Relaxed structures: Nb2Fe3Pt3

Superlattices of Nb2Fe3Pt3 and Ti2Fe3Pt3 were built with (001) interfaces. Each has n planes of Nb and then n of Ti, and n was varied. Indices refer to the conventional cell of the ordered crystal (Pmmm). On the tetragonal axes of the simpler crystal in which Nb and Pt aren't told apart, (001) is of the type {001}. Each stands free: its atoms and lattice relaxed, so the two kinds of layer share one in-plane lattice. The two pure crystals are given unstrained, in the same structure.

Nb2Fe3Pt3 (Pmmm), spin-polarized, relaxed in PBEsol (VASP):
{"group": "Pmmm", "cell": {"a": 3.831, "b": 3.848, "c": 7.448}, "sites": [["Fe", "1b", 0.5, 0, 0], ["Fe", "1e", 0, 0.5, 0], ["Fe", "1g", 0, 0.5, 0.5], ["Nb", "2q", 0, 0, 0.2287], ["Pt", "1d", 0.5, 0, 0.5], ["Pt", "2t", 0.5, 0.5, 0.2426]]}
